Relaxed structures: In2AlSb2As

Biaxial strain was applied to In2AlSb2As in the (0001) plane. Positive strain is tensile. Indices refer to the conventional cell of the ordered crystal (P3m1). The atoms and the rest of the lattice relaxed, so that the only stress is the imposed one.

In2AlSb2As (P3m1), -1.2% biaxial strain in the (0001) plane, relaxed in PBEsol (GPAW):
{"group": "P3m1", "cell": {"a": 4.365, "c": 10.858}, "sites": [["Al", "1a", 0, 0, 0.0127], ["As", "1a", 0, 0, 0.239], ["In", "1b", "1/3", "2/3", 0.675], ["In", "1c", "2/3", "1/3", 0.3162], ["Sb", "1b", "1/3", "2/3", 0.9326], ["Sb", "1c", "2/3", "1/3", 0.5745]]}

In2AlSb2As (P3m1), -1.2% biaxial strain in the (0001) plane, relaxed in r2SCAN (VASP):
{"group": "P3m1", "cell": {"a": 4.393, "c": 10.934}, "sites": [["Al", "1a", 0, 0, 0.0135], ["As", "1a", 0, 0, 0.238], ["In", "1b", "1/3", "2/3", 0.6752], ["In", "1c", "2/3", "1/3", 0.3156], ["Sb", "1b", "1/3", "2/3", 0.9334], ["Sb", "1c", "2/3", "1/3", 0.5743]]}

In2AlSb2As (P3m1), +1.2% biaxial strain in the (0001) plane, relaxed in PBEsol (GPAW):
{"group": "P3m1", "cell": {"a": 4.471, "c": 10.702}, "sites": [["Al", "1a", 0, 0, 0.0111], ["As", "1a", 0, 0, 0.2409], ["In", "1b", "1/3", "2/3", 0.6723], ["In", "1c", "2/3", "1/3", 0.3141], ["Sb", "1b", "1/3", "2/3", 0.9347], ["Sb", "1c", "2/3", "1/3", 0.5768]]}

In2AlSb2As (P3m1), +1.2% biaxial strain in the (0001) plane, relaxed in r2SCAN (VASP):
{"group": "P3m1", "cell": {"a": 4.499, "c": 10.789}, "sites": [["Al", "1a", 0, 0, 0.0121], ["As", "1a", 0, 0, 0.2398], ["In", "1b", "1/3", "2/3", 0.6726], ["In", "1c", "2/3", "1/3", 0.3138], ["Sb", "1b", "1/3", "2/3", 0.9352], ["Sb", "1c", "2/3", "1/3", 0.5765]]}

In2AlSb2As (P3m1), +2.4% biaxial strain in the (0001) plane, relaxed in PBEsol (GPAW):
{"group": "P3m1", "cell": {"a": 4.524, "c": 10.629}, "sites": [["Al", "1a", 0, 0, 0.0103], ["As", "1a", 0, 0, 0.2417], ["In", "1b", "1/3", "2/3", 0.6711], ["In", "1c", "2/3", "1/3", 0.3132], ["Sb", "1b", "1/3", "2/3", 0.9357], ["Sb", "1c", "2/3", "1/3", 0.578]]}

In2AlSb2As (P3m1), +2.4% biaxial strain in the (0001) plane, relaxed in PBE (VASP):
{"group": "P3m1", "cell": {"a": 4.603, "c": 10.838}, "sites": [["Al", "1a", 0, 0, 0.0111], ["As", "1a", 0, 0, 0.24], ["In", "1b", "1/3", "2/3", 0.6716], ["In", "1c", "2/3", "1/3", 0.313], ["Sb", "1b", "1/3", "2/3", 0.9363], ["Sb", "1c", "2/3", "1/3", 0.5779]]}

In2AlSb2As (P3m1), +2.4% biaxial strain in the (0001) plane, relaxed in r2SCAN (VASP):
{"group": "P3m1", "cell": {"a": 4.553, "c": 10.722}, "sites": [["Al", "1a", 0, 0, 0.0115], ["As", "1a", 0, 0, 0.2406], ["In", "1b", "1/3", "2/3", 0.6714], ["In", "1c", "2/3", "1/3", 0.313], ["Sb", "1b", "1/3", "2/3", 0.9359], ["Sb", "1c", "2/3", "1/3", 0.5776]]}

In2AlSb2As (P3m1), +2.4% biaxial strain in the (0001) plane, other dimensions held, relaxed in PBEsol (GPAW):
{"group": "P3m1", "cell": {"a": 4.524, "c": 10.779}, "sites": [["Al", "1a", 0, 0, 0.0111], ["As", "1a", 0, 0, 0.2407], ["In", "1b", "1/3", "2/3", 0.6718], ["In", "1c", "2/3", "1/3", 0.3142], ["Sb", "1b", "1/3", "2/3", 0.9347], ["Sb", "1c", "2/3", "1/3", 0.5774]]}

In2AlSb2As (P3m1), +2.4% biaxial strain in the (0001) plane, other dimensions held, relaxed in r2SCAN (VASP):
{"group": "P3m1", "cell": {"a": 4.553, "c": 10.861}, "sites": [["Al", "1a", 0, 0, 0.0122], ["As", "1a", 0, 0, 0.2397], ["In", "1b", "1/3", "2/3", 0.6721], ["In", "1c", "2/3", "1/3", 0.3138], ["Sb", "1b", "1/3", "2/3", 0.9352], ["Sb", "1c", "2/3", "1/3", 0.5771]]}
